Relaxed structures from a DFT study of Mo on Dy's site in Dy2O3 (Ia-3)

They can include metastable forms and reference structures, such as a clean host or a free molecule. Learned potentials proposed many of the starting structures, and made any amorphous part.

A periodic cell (Dy31MoO48, charge -2, atomic moments summing to 2.7 μB), relaxed in r2SCAN:
80
Lattice="0 0 -10.5989 0 10.5989 0 10.5989 0 0" pbc="T T T"
Dy 5.281 5.334 -10.592
Dy 10.582 5.312 -10.589
Dy 7.962 7.618 -10.583
Dy 2.622 8.332 -10.586
Dy 5.26 0.01 -10.519
O 3.986 1.558 -9.802
O 6.793 3.96 -9.572
O 1.49 6.689 -9.575
O 9.106 9.241 -9.564
O 9.541 1.517 -9.253
O 1.033 3.807 -9.242
O 6.334 6.838 -9.218
O 1.317 9.699 -9.235
O 6.696 1.045 -9.083
O 3.908 4.309 -9.116
O 9.235 6.355 -9.104
O 4.111 9.102 -9.084
Dy 5.257 2.632 -8.317
Dy 0.107 8.035 -8.235
Dy 2.276 5.293 -7.961
Dy 8.307 10.595 -7.954
Dy 7.62 5.314 -7.948
Mo 2.65 10 -7.668
Dy 0.042 2.594 -7.626
Dy 5.285 7.969 -7.554
O 1.433 0.97 -6.847
O 9.245 4.214 -6.827
O 3.899 6.329 -6.804
O 6.699 9.565 -6.806
O 6.391 3.856 -6.697
O 0.945 6.649 -6.692
O 9.495 9.067 -6.676
O 4.448 1.708 -6.524
O 9.147 1.347 -6.355
O 1.506 3.865 -6.357
O 6.781 6.678 -6.333
O 3.973 9.201 -6.132
Dy 2.558 7.656 -5.415
Dy 0.109 10.489 -5.38
Dy 5.346 0.071 -5.336
Dy 2.7 2.267 -5.342
Dy 7.947 2.977 -5.335
Dy 10.595 5.243 -5.303
Dy 5.271 5.29 -5.315
Dy 7.941 8.287 -5.286
O 9.091 6.641 -4.26
O 6.843 1.397 -4.215
O 3.782 3.924 -4.25
O 1.507 9.194 -4.165
O 1.054 1.461 -3.959
O 9.515 3.777 -3.936
O 4.259 6.8 -3.939
O 6.371 9.123 -3.914
O 3.948 1.04 -3.773
O 6.658 4.255 -3.815
O 1.353 6.335 -3.841
O 9.243 9.528 -3.805
Dy 5.298 2.652 -2.976
Dy 10.596 7.933 -2.992
Dy 2.992 5.339 -2.682
Dy 8.268 5.294 -2.656
Dy 2.318 0.005 -2.646
Dy 7.61 10.593 -2.644
Dy 0.005 2.651 -2.348
Dy 5.288 7.972 -2.325
O 9.206 1.09 -1.531
O 1.352 4.288 -1.539
O 6.662 6.357 -1.502
O 3.925 9.556 -1.455
O 6.339 1.48 -1.36
O 4.263 3.871 -1.403
O 9.538 6.79 -1.376
O 1.019 9.104 -1.38
O 1.477 1.401 -1.087
O 9.095 3.934 -1.056
O 3.791 6.709 -1.044
O 6.799 9.221 -1.036
Dy 10.568 0.031 -0.05
Dy 7.926 2.323 -0.006
Dy 2.662 3.012 -0.032

A periodic cell (Dy31MoO48, atomic moments summing to 2.8 μB), relaxed in r2SCAN:
80
Lattice="0 0 -10.5989 0 10.5989 0 10.5989 0 0" pbc="T T T"
Dy 0.041 0.033 -10.573
Dy 5.283 0.023 -10.583
Dy 2.63 2.991 -10.593
Dy 7.95 7.624 -10.589
Dy 2.658 8.326 -10.574
O 6.787 3.93 -9.556
O 1.502 6.691 -9.552
O 9.144 9.24 -9.554
O 3.716 1.347 -9.548
O 9.55 1.504 -9.224
O 1.03 3.82 -9.231
O 6.32 6.819 -9.225
O 4.234 9.192 -9.162
O 6.669 1.051 -9.105
O 3.918 4.246 -9.102
O 9.226 6.366 -9.091
O 1.464 9.608 -9.062
Dy 5.277 2.628 -8.3
Dy 0.036 7.973 -8.285
Mo 3.045 0.001 -7.952
Dy 8.297 0 -7.951
Dy 2.302 5.299 -7.951
Dy 7.604 5.3 -7.951
Dy 0.037 2.625 -7.617
Dy 5.278 7.97 -7.603
O 1.463 0.992 -6.841
O 9.225 4.234 -6.811
O 3.918 6.355 -6.801
O 6.668 9.548 -6.797
O 4.236 1.407 -6.741
O 6.32 3.78 -6.679
O 1.03 6.778 -6.672
O 9.55 9.095 -6.678
O 1.502 3.909 -6.35
O 3.711 9.255 -6.359
O 9.143 1.359 -6.348
O 6.787 6.668 -6.347
Dy 2.658 2.273 -5.329
Dy 7.95 2.975 -5.314
Dy 5.292 5.299 -5.305
Dy 10.592 5.286 -5.303
Dy 2.629 7.608 -5.309
Dy 7.951 8.287 -5.301
Dy 0.041 10.566 -5.33
Dy 5.282 10.577 -5.319
O 6.784 1.361 -4.272
O 3.799 3.917 -4.268
O 9.102 6.668 -4.254
O 1.495 9.214 -4.228
O 1.049 1.491 -3.958
O 9.54 3.795 -3.936
O 4.247 6.799 -3.931
O 6.341 9.096 -3.93
O 3.927 1.038 -3.823
O 6.669 4.251 -3.814
O 1.361 6.337 -3.804
O 9.234 9.556 -3.815
Dy 5.295 2.648 -3.001
Dy 10.596 7.95 -2.981
Dy 2.31 0 -2.652
Dy 7.608 0.001 -2.652
Dy 2.988 5.3 -2.652
Dy 8.282 5.299 -2.652
Dy 10.596 2.649 -2.323
Dy 5.294 7.952 -2.303
O 9.234 1.042 -1.49
O 1.361 4.262 -1.501
O 6.669 6.349 -1.491
O 3.927 9.562 -1.48
O 6.342 1.503 -1.375
O 4.247 3.8 -1.373
O 9.541 6.803 -1.368
O 1.048 9.108 -1.346
O 1.495 1.386 -1.076
O 9.103 3.931 -1.049
O 3.799 6.683 -1.036
O 6.785 9.238 -1.033
Dy 7.952 2.312 -0.003
Dy 5.293 5.299 0
Dy 10.592 5.313 -0.001

A periodic cell (Dy31MoO48, charge +2, atomic moments summing to 0.9 μB), relaxed in r2SCAN:
80
Lattice="0 0 -10.5989 0 10.5989 0 10.5989 0 0" pbc="T T T"
Dy 7.948 2.323 -10.597
Dy 7.964 7.615 -10.592
Dy 2.681 8.299 -10.59
O 6.787 3.927 -9.539
O 1.499 6.711 -9.537
O 9.171 9.236 -9.548
O 3.524 1.208 -9.306
O 9.542 1.5 -9.225
O 1.027 3.829 -9.234
O 6.321 6.819 -9.229
O 4.224 9.216 -9.164
O 6.638 1.051 -9.1
O 3.919 4.185 -9.097
O 9.228 6.368 -9.083
O 1.548 9.671 -8.96
Dy 0.011 7.94 -8.269
Dy 5.311 2.649 -8.248
Dy 2.31 5.297 -7.951
Dy 7.615 5.296 -7.95
Mo 2.974 10.595 -7.95
Dy 8.296 10.595 -7.949
Dy 5.309 7.942 -7.653
Dy 0.011 2.649 -7.629
O 1.548 0.926 -6.943
O 9.226 4.224 -6.816
O 3.916 6.406 -6.802
O 6.637 9.539 -6.798
O 4.221 1.375 -6.739
O 6.32 3.774 -6.671
O 1.028 6.761 -6.664
O 9.543 9.091 -6.673
O 3.522 9.38 -6.598
O 1.501 3.882 -6.363
O 6.786 6.666 -6.361
O 9.17 1.355 -6.35
Dy 5.341 0.024 -5.292
Dy 2.68 2.291 -5.308
Dy 7.965 2.977 -5.306
Dy 5.299 5.311 -5.299
Dy 10.587 5.271 -5.299
Dy 2.591 7.579 -5.291
Dy 7.948 8.267 -5.302
Dy 0.009 10.549 -5.295
O 6.788 1.349 -4.286
O 3.803 3.916 -4.268
O 9.113 6.666 -4.25
O 1.522 9.214 -4.242
O 1.063 1.488 -3.979
O 9.545 3.788 -3.931
O 4.238 6.809 -3.938
O 6.341 9.105 -3.93
O 3.945 1.032 -3.827
O 6.67 4.246 -3.817
O 1.377 6.337 -3.819
O 9.249 9.558 -3.814
Dy 5.299 2.656 -2.989
Dy 0.003 7.94 -2.97
Dy 2.327 10.595 -2.652
Dy 2.993 5.296 -2.649
Dy 8.282 5.295 -2.65
Dy 7.62 10.596 -2.649
Dy 0.001 2.651 -2.329
Dy 5.297 7.938 -2.312
O 9.249 1.033 -1.485
O 1.378 4.252 -1.48
O 6.669 6.348 -1.484
O 3.943 9.561 -1.473
O 6.341 1.488 -1.372
O 4.24 3.784 -1.363
O 9.546 6.804 -1.368
O 1.063 9.105 -1.321
O 1.522 1.378 -1.06
O 9.112 3.926 -1.049
O 3.804 6.677 -1.034
O 6.788 9.243 -1.015
Dy 0.01 0.044 -0.002
Dy 2.591 3.014 -0.009
Dy 5.3 5.283 -0.001
Dy 10.589 5.318 -0.002
Dy 5.342 10.569 -0.009

A periodic cell (Dy63MoO96, charge +3), relaxed in r2SCAN:
160
Lattice="-10.5989 -10.5989 0 -10.5989 0 -10.5989 0 -10.5989 -10.5989" pbc="T T T"
O -11.901 -11.833 -20.438
O -14.843 -14.387 -19.839
O -17.286 -16.949 -19.707
Dy -13.587 -15.884 -18.542
Dy -12.896 -10.621 -18.526
Dy -15.907 -13.249 -18.21
Dy -10.54 -7.929 -18.185
O -17.277 -14.847 -17.39
O -14.505 -11.628 -17.418
O -9.221 -9.568 -17.392
O -16.949 -19.707 -17.286
O -14.847 -17.39 -17.277
O -11.651 -12.094 -17.348
O -14.413 -14.52 -16.951
O -12.109 -9.229 -17.042
O -19.708 -17.286 -16.948
Dy -13.249 -18.21 -15.907
Dy -15.898 -15.898 -15.898
Dy -18.543 -13.587 -15.884
Dy -13.254 -12.919 -15.901
Dy -10.593 -10.603 -15.889
Dy -7.939 -8.293 -15.875
O -12.107 -14.539 -14.857
O -9.117 -11.969 -14.862
O -14.399 -9.23 -14.86
O -14.387 -19.839 -14.844
O -17.39 -17.277 -14.847
O -11.628 -17.418 -14.505
O -16.952 -14.413 -14.52
O -14.857 -12.107 -14.539
O -9.564 -9.108 -14.535
O -11.647 -6.799 -14.535
O -14.52 -16.952 -14.413
O -9.23 -14.86 -14.399
O -19.84 -14.843 -14.387
O -11.975 -11.65 -14.432
O -6.662 -9.551 -14.399
Dy -15.884 -18.543 -13.587
Dy -10.603 -13.253 -13.589
Dy -12.919 -15.901 -13.254
Dy -3.012 -10.657 -13.268
Dy -13.589 -10.603 -13.253
Dy -12.905 -5.322 -13.258
Dy -18.211 -15.907 -13.25
Dy -8.293 -10.599 -13.244
Dy -10.621 -18.526 -12.896
Dy -15.901 -13.254 -12.919
Dy -5.322 -13.259 -12.905
Dy -10.599 -7.953 -12.904
O -9.228 -17.042 -12.109
O -14.539 -14.857 -12.107
O -17.348 -11.651 -12.094
O -6.662 -11.634 -12.09
O -11.975 -9.554 -12.098
O -9.229 -6.336 -12.08
O -11.65 -14.432 -11.975
O -9.553 -12.099 -11.975
O -14.862 -9.117 -11.968
O -4.155 -9.089 -11.969
O -6.338 -6.799 -11.967
O -11.63 -3.806 -11.976
O -11.833 -20.44 -11.9
O -20.438 -11.901 -11.833
O -12.094 -17.348 -11.651
O -14.432 -11.975 -11.65
O -17.418 -14.505 -11.628
O -6.799 -14.535 -11.647
O -3.806 -11.977 -11.63
O -9.099 -9.223 -11.644
O -12.09 -6.663 -11.634
Dy -13.268 -3.012 -10.657
Dy -10.602 -15.889 -10.593
Dy -13.253 -13.589 -10.603
Dy -18.527 -12.896 -10.621
Dy -7.953 -12.905 -10.598
Dy -15.889 -10.593 -10.602
Dy -10.599 -10.599 -10.598
Dy -5.308 -10.605 -10.595
Dy -13.244 -8.293 -10.599
Dy -2.672 -8.301 -10.576
Dy -7.944 -7.609 -10.595
Dy -10.595 -5.309 -10.604
Dy -5.3 -5.299 -10.6
Dy -7.929 -18.185 -10.54
O -9.108 -14.535 -9.563
O -12.098 -11.975 -9.553
O -17.392 -9.221 -9.568
O -14.398 -6.662 -9.551
O -3.78 -6.693 -9.571
O -6.766 -9.223 -9.547
O -9.104 -3.85 -9.546
O -0.758 -9.297 -9.365
O -9.365 -0.76 -9.297
O -9.568 -17.392 -9.221
O -14.86 -14.399 -9.231
O -17.042 -12.109 -9.229
O -6.335 -12.08 -9.229
O -11.644 -9.1 -9.222
O -9.547 -6.766 -9.223
O -11.969 -14.862 -9.118
O -9.223 -11.645 -9.099
O -14.535 -9.564 -9.108
O -3.85 -9.546 -9.104
O -6.659 -6.341 -9.091
O -11.969 -4.155 -9.089
Dy -10.599 -13.245 -8.293
Dy -15.875 -7.939 -8.293
Dy -5.297 -7.944 -8.279
Dy -10.576 -2.671 -8.301
Dy -12.904 -10.599 -7.953
Dy -8.293 -15.875 -7.938
Dy -7.609 -10.594 -7.944
Dy -18.186 -10.54 -7.93
Dy -8.279 -5.297 -7.944
Dy -2.987 -5.291 -7.948
Dy -10.594 -7.944 -7.609
Dy -5.314 -2.655 -7.611
O -14.535 -11.647 -6.799
O -9.223 -9.548 -6.766
O -1.358 -6.354 -6.81
O -11.966 -6.337 -6.798
O -6.677 -4.246 -6.784
O -9.551 -14.399 -6.662
O -11.634 -12.09 -6.662
O -6.341 -9.09 -6.659
O -4.246 -6.785 -6.678
O -9.569 -3.779 -6.692
O -3.807 -3.921 -6.351
O -6.81 -1.358 -6.354
O -6.798 -11.967 -6.338
O -12.08 -9.229 -6.335
O -9.09 -6.659 -6.341
Dy -13.259 -12.905 -5.323
Dy -10.605 -10.595 -5.308
Dy -5.299 -10.598 -5.299
Dy -7.944 -8.279 -5.296
Dy -2.655 -7.61 -5.313
Dy -10.598 -5.299 -5.299
Dy -5.299 -5.299 -5.299
Dy 0 -5.299 -5.298
Dy -7.948 -2.987 -5.291
Dy -5.299 0.001 -5.3
O -9.089 -11.969 -4.156
O -6.785 -6.678 -4.246
O -1.49 -3.911 -4.248
O -6.35 -3.808 -3.921
O -4.249 -1.49 -3.912
O -11.977 -11.63 -3.805
O -6.693 -9.57 -3.78
O -9.546 -9.104 -3.849
O -3.921 -6.351 -3.808
Dy -10.657 -13.268 -3.011
Dy -5.291 -7.948 -2.987
Dy -8.302 -10.577 -2.671
Dy -7.61 -5.313 -2.655
O -3.911 -4.248 -1.49
O -6.354 -6.81 -1.358
O -9.297 -9.365 -0.758
Dy -5.298 -5.299 0.001
Mo 0 0.001 0

A periodic cell (Dy63MoO96, charge +1, atomic moments summing to 1.9 μB), relaxed in r2SCAN:
160
Lattice="-10.5989 -10.5989 0 -10.5989 0 -10.5989 0 -10.5989 -10.5989" pbc="T T T"
O -11.975 -11.864 -20.321
O -14.843 -14.389 -19.835
O -17.277 -16.951 -19.704
Dy -13.582 -15.887 -18.551
Dy -12.877 -10.599 -18.563
Dy -15.9 -13.245 -18.209
Dy -10.578 -7.957 -18.217
O -17.272 -14.852 -17.394
O -14.514 -11.638 -17.41
O -9.225 -9.561 -17.389
O -16.948 -19.704 -17.281
O -14.848 -17.391 -17.277
O -11.642 -12.09 -17.318
O -14.403 -14.525 -16.952
O -12.101 -9.229 -16.982
O -19.702 -17.277 -16.948
Dy -13.246 -18.208 -15.902
Dy -15.895 -15.898 -15.9
Dy -18.549 -13.587 -15.894
Dy -13.249 -12.908 -15.912
Dy -10.599 -10.597 -15.898
Dy -7.948 -8.292 -15.891
O -17.388 -17.276 -14.853
O -12.1 -14.533 -14.857
O -9.112 -11.971 -14.856
O -14.4 -9.23 -14.854
O -14.388 -19.834 -14.844
O -11.634 -17.417 -14.51
O -16.946 -14.407 -14.529
O -14.851 -12.101 -14.535
O -9.56 -9.105 -14.529
O -11.643 -6.796 -14.528
O -14.523 -16.951 -14.407
O -9.232 -14.857 -14.398
O -19.83 -14.845 -14.391
O -11.973 -11.647 -14.421
O -6.667 -9.554 -14.401
Dy -15.888 -18.552 -13.584
Dy -10.604 -13.25 -13.59
Dy -18.205 -15.903 -13.251
Dy -12.908 -15.907 -13.252
Dy -13.587 -10.603 -13.252
Dy -12.904 -5.308 -13.251
Dy -8.295 -10.598 -13.248
Dy -2.988 -10.631 -13.241
Dy -10.622 -18.574 -12.867
Dy -15.897 -13.254 -12.915
Dy -5.312 -13.251 -12.903
Dy -10.598 -7.948 -12.903
O -9.232 -17.012 -12.101
O -14.528 -14.86 -12.099
O -17.29 -11.645 -12.103
O -6.673 -11.638 -12.092
O -11.971 -9.555 -12.097
O -9.227 -6.338 -12.086
O -11.643 -14.421 -11.974
O -9.557 -12.096 -11.972
O -14.854 -9.112 -11.97
O -4.202 -9.101 -11.968
O -6.341 -6.8 -11.967
O -11.642 -3.813 -11.973
O -11.893 -20.312 -11.948
O -20.25 -12.011 -11.914
O -12.099 -17.31 -11.645
O -17.404 -14.519 -11.646
O -6.8 -14.532 -11.642
O -14.41 -11.976 -11.648
O -3.815 -11.972 -11.634
O -9.101 -9.224 -11.643
O -12.09 -6.668 -11.635
Dy -7.953 -18.214 -10.566
Dy -10.6 -15.901 -10.598
Dy -13.248 -13.592 -10.603
Dy -18.557 -12.883 -10.63
Dy -7.952 -12.904 -10.598
Dy -15.891 -10.604 -10.6
Dy -10.598 -10.598 -10.598
Dy -5.307 -10.594 -10.597
Dy -13.245 -8.294 -10.599
Dy -2.641 -8.315 -10.568
Dy -7.949 -7.605 -10.594
Dy -10.597 -5.296 -10.599
Dy -5.299 -5.299 -10.598
Dy -13.244 -2.983 -10.631
O -9.108 -14.53 -9.562
O -12.096 -11.974 -9.555
O -17.382 -9.226 -9.563
O -14.397 -6.666 -9.555
O -3.793 -6.679 -9.551
O -9.099 -3.888 -9.552
O -6.788 -9.222 -9.549
O -0.947 -9.187 -9.284
O -9.555 -17.385 -9.225
O -14.856 -14.397 -9.23
O -16.996 -12.097 -9.229
O -6.343 -12.086 -9.227
O -11.641 -9.101 -9.224
O -9.555 -6.777 -9.223
O -9.305 -0.885 -9.25
O -11.971 -14.86 -9.112
O -9.226 -11.644 -9.1
O -14.525 -9.56 -9.106
O -3.907 -9.553 -9.095
O -6.669 -6.338 -9.098
O -11.965 -4.186 -9.097
Dy -10.6 -13.25 -8.294
Dy -15.885 -7.947 -8.294
Dy -5.301 -7.943 -8.283
Dy -10.575 -2.624 -8.33
Dy -18.21 -10.566 -7.957
Dy -8.293 -15.89 -7.947
Dy -12.903 -10.599 -7.949
Dy -7.61 -10.595 -7.945
Dy -8.29 -5.291 -7.945
Dy -2.992 -5.295 -7.946
Dy -10.593 -7.947 -7.607
Dy -5.309 -2.646 -7.613
O -14.531 -11.643 -6.796
O -9.225 -9.55 -6.777
O -1.367 -6.352 -6.806
O -11.966 -6.34 -6.798
O -6.675 -4.247 -6.791
O -9.554 -14.401 -6.669
O -11.638 -12.093 -6.669
O -6.346 -9.097 -6.662
O -4.251 -6.791 -6.669
O -9.563 -3.78 -6.687
O -6.81 -1.363 -6.353
O -6.796 -11.968 -6.343
O -12.086 -9.226 -6.341
O -9.098 -6.664 -6.339
O -3.81 -3.922 -6.344
Dy -13.25 -12.906 -5.307
Dy -10.599 -10.6 -5.3
Dy -5.299 -10.599 -5.299
Dy -7.949 -8.29 -5.286
Dy -2.648 -7.61 -5.304
Dy -10.599 -5.299 -5.298
Dy -5.303 -5.3 -5.298
Dy 0 -5.299 -5.299
Dy -7.951 -2.99 -5.295
Dy -5.299 0 -5.298
O -9.097 -11.969 -4.216
O -6.794 -6.673 -4.245
O -1.495 -3.92 -4.25
O -9.555 -9.108 -3.879
O -6.349 -3.807 -3.921
O -4.249 -1.494 -3.916
O -11.972 -11.636 -3.808
O -6.683 -9.559 -3.787
O -3.926 -6.345 -3.804
Dy -10.619 -13.241 -2.98
Dy -5.297 -7.952 -2.989
Dy -8.32 -10.599 -2.635
Dy -7.615 -5.311 -2.646
O -3.92 -4.247 -1.494
O -6.354 -6.808 -1.363
O -9.223 -9.335 -0.876
Dy -5.298 -5.299 0
Mo 0.001 0 0

A periodic cell (Dy63MoO96, charge -1, atomic moments summing to 2 μB), relaxed in r2SCAN:
160
Lattice="-10.5989 -10.5989 0 -10.5989 0 -10.5989 0 -10.5989 -10.5989" pbc="T T T"
Mo -21.106 -21.106 -21.106
O -12.031 -11.932 -20.16
O -14.844 -14.389 -19.831
O -17.279 -16.949 -19.688
Dy -13.589 -15.889 -18.553
Dy -12.886 -10.607 -18.573
Dy -10.545 -8.024 -18.271
Dy -15.897 -13.246 -18.206
O -17.27 -14.845 -17.388
O -14.524 -11.647 -17.398
O -16.949 -19.688 -17.279
O -14.845 -17.388 -17.27
O -11.641 -12.101 -17.263
O -9.217 -9.579 -17.324
O -12.08 -9.236 -16.955
O -19.688 -17.279 -16.949
O -14.402 -14.525 -16.942
Dy -13.247 -18.206 -15.896
Dy -15.901 -15.901 -15.901
Dy -18.553 -13.588 -15.889
Dy -13.248 -12.906 -15.902
Dy -10.602 -10.602 -15.887
Dy -5.311 -10.598 -15.909
Dy -7.949 -8.296 -15.891
O -12.094 -14.528 -14.856
O -14.395 -9.225 -14.859
O -14.389 -19.831 -14.844
O -17.388 -17.269 -14.845
O -9.103 -11.976 -14.839
O -11.647 -17.398 -14.524
O -16.942 -14.402 -14.525
O -14.856 -12.094 -14.529
O -9.554 -9.106 -14.505
O -11.64 -6.796 -14.529
O -14.525 -16.942 -14.403
O -9.225 -14.859 -14.395
O -19.831 -14.844 -14.389
O -11.975 -11.653 -14.392
O -6.666 -9.555 -14.397
Dy -15.888 -18.553 -13.589
Dy -10.599 -13.253 -13.589
Dy -13.589 -10.599 -13.253
Dy -18.207 -15.896 -13.247
Dy -12.906 -15.901 -13.248
Dy -8.29 -10.599 -13.246
Dy -2.953 -10.6 -13.216
Dy -12.906 -5.293 -13.249
Dy -10.607 -18.572 -12.886
Dy -15.901 -13.248 -12.906
Dy -5.293 -13.249 -12.906
Dy -10.598 -7.947 -12.904
O -9.237 -16.954 -12.08
O -14.529 -14.856 -12.094
O -17.263 -11.641 -12.102
O -6.672 -11.645 -12.094
O -11.967 -9.555 -12.095
O -9.225 -6.346 -12.092
O -11.932 -20.159 -12.031
O -11.653 -14.392 -11.975
O -9.555 -12.095 -11.967
O -14.839 -9.103 -11.976
O -4.246 -9.109 -11.972
O -6.339 -6.798 -11.968
O -11.638 -3.808 -11.966
O -20.16 -12.031 -11.932
O -14.392 -11.975 -11.653
O -12.102 -17.263 -11.641
O -17.399 -14.524 -11.647
O -6.796 -14.528 -11.64
O -3.808 -11.966 -11.638
O -9.1 -9.226 -11.636
O -12.094 -6.672 -11.646
Dy -10.602 -15.887 -10.602
Dy -13.253 -13.589 -10.599
Dy -18.573 -12.886 -10.607
Dy -7.947 -12.903 -10.597
Dy -15.887 -10.602 -10.602
Dy -10.598 -10.597 -10.598
Dy -5.3 -10.594 -10.599
Dy -13.245 -8.29 -10.599
Dy -2.634 -8.306 -10.594
Dy -7.947 -7.602 -10.598
Dy -10.599 -5.3 -10.594
Dy -5.301 -5.294 -10.594
Dy -13.216 -2.953 -10.6
Dy -8.025 -18.271 -10.545
O -9.106 -14.505 -9.554
O -12.095 -11.967 -9.555
O -17.323 -9.216 -9.58
O -6.799 -9.223 -9.553
O -14.397 -6.666 -9.556
O -3.805 -6.668 -9.551
O -9.099 -3.939 -9.563
O -9.58 -17.323 -9.217
O -14.86 -14.394 -9.225
O -16.955 -12.08 -9.237
O -6.346 -12.092 -9.225
O -11.636 -9.1 -9.226
O -1.096 -9.117 -9.237
O -9.553 -6.799 -9.223
O -11.976 -14.838 -9.103
O -9.226 -11.635 -9.101
O -14.505 -9.554 -9.106
O -3.94 -9.563 -9.099
O -6.672 -6.344 -9.099
O -11.972 -4.246 -9.11
O -9.238 -1.096 -9.117
Dy -10.599 -13.245 -8.29
Dy -15.891 -7.949 -8.296
Dy -5.291 -7.949 -8.293
Dy -10.594 -2.634 -8.306
Dy -18.271 -10.545 -8.024
Dy -8.296 -15.891 -7.949
Dy -12.903 -10.597 -7.947
Dy -7.603 -10.597 -7.947
Dy -8.293 -5.291 -7.949
Dy -2.983 -5.303 -7.947
Dy -10.597 -7.946 -7.603
Dy -5.32 -2.63 -7.612
O -14.528 -11.64 -6.796
O -9.223 -9.553 -6.799
O -1.355 -6.361 -6.818
O -11.968 -6.339 -6.798
O -6.67 -4.252 -6.794
O -9.556 -14.397 -6.666
O -11.645 -12.094 -6.672
O -6.344 -9.098 -6.672
O -4.253 -6.794 -6.67
O -9.551 -3.804 -6.668
O -6.818 -1.355 -6.362
O -6.798 -11.968 -6.339
O -12.092 -9.225 -6.346
O -9.099 -6.672 -6.344
O -3.805 -3.922 -6.347
Dy -10.598 -15.909 -5.312
Dy -13.249 -12.906 -5.294
Dy -10.594 -10.599 -5.3
Dy -5.294 -10.594 -5.301
Dy -7.949 -8.292 -5.291
Dy -2.63 -7.612 -5.32
Dy -10.594 -5.301 -5.294
Dy -5.293 -5.293 -5.293
Dy -7.947 -2.983 -5.303
O -6.794 -6.67 -4.252
O -9.109 -11.972 -4.246
O -1.49 -3.921 -4.249
O -9.563 -9.099 -3.94
O -6.347 -3.804 -3.922
O -4.249 -1.489 -3.921
O -11.966 -11.638 -3.808
O -6.668 -9.55 -3.805
O -3.922 -6.347 -3.805
Dy -10.6 -13.216 -2.953
Dy -5.303 -7.947 -2.983
Dy -8.306 -10.594 -2.634
Dy -7.612 -5.319 -2.63
O -3.922 -4.248 -1.49
O -6.362 -6.818 -1.355
O -9.117 -9.237 -1.096
Dy -5.31 -5.311 0.001
